Orthorhombic Sr2CaIr from first principles

The starting structure is a calculated one from the Alexandria database (agm005729226).

How was it computed?
Structure relaxed by r2SCAN in our DFT code. Also run on that structure: the hybrid HSE06 (our DFT code). Relaxed separately: PBEsol (our DFT code).

Computing times, on virtual CPUs of a shared AMD EPYC server
Method | k-points | One run
r2SCAN (our DFT code) | 4×3×5 | 78 s on 2 CPUs
r2SCAN (VASP) | 4×3×5 | not given
PBEsol (our DFT code) | 4×3×5 | 82 s on 1 CPU
r2SCAN+SOC (our DFT code) | 4×3×5 | 78 s on 4 CPUs
HSE06 (our DFT code) | 4×3×5 | 58 s on 8 CPUs
One run is the wall time to compute the 16-atom cell from scratch, at fixed geometry with those k-points, plus any analysis of its bands, orbitals and charges, which differs between methods.

HSE06 tends to make a metal's bands too wide and its moments too large, so a GGA is often nearer to measurement. The density of states is a broadened average over interpolated bands, and can be 20% or more from the value at the Fermi level itself.

Where are the atoms?
The crystal is orthorhombic (Pnma). Its primitive cell in POSCAR format:
Sr2CaIr
1.0
7.9022 0 0
0 9.8589 0
0 0 6.9018
Ca Sr Ir
4 8 4
Direct
0.0559 0.25 0.6642
0.9441 0.75 0.3358
0.4441 0.75 0.1642
0.5559 0.25 0.8358
0.1647 0.0697 0.1718
0.8353 0.9303 0.8282
0.3353 0.9303 0.6718
0.6647 0.0697 0.3282
0.6647 0.4303 0.3282
0.3353 0.5697 0.6718
0.8353 0.5697 0.8282
0.1647 0.4303 0.1718
0.373 0.25 0.4797
0.627 0.75 0.5203
0.127 0.75 0.9797
0.873 0.25 0.0203

What does the calculation predict?
Property | Method and value
Formation energy (eV/atom) | r2SCAN gives −0.227, PBEsol gives −0.175
Volume per atom (Å³) | r2SCAN gives 33.61, PBEsol gives 31.99
Bulk modulus (GPa) | PBEsol gives 31
Density of states within 0.4 eV of E_F (states/eV per atom) | r2SCAN gives 0.52, HSE06 gives 0.42, PBEsol gives 0.54
Shear modulus (GPa) | PBEsol gives 18
Debye temperature from elasticity (K) | PBEsol gives 191

It has no band gap in r2SCAN. It has none in HSE06 either.

What is known of its stability?
At 0 K, PBEsol finds no imaginary vibration at the zone centre.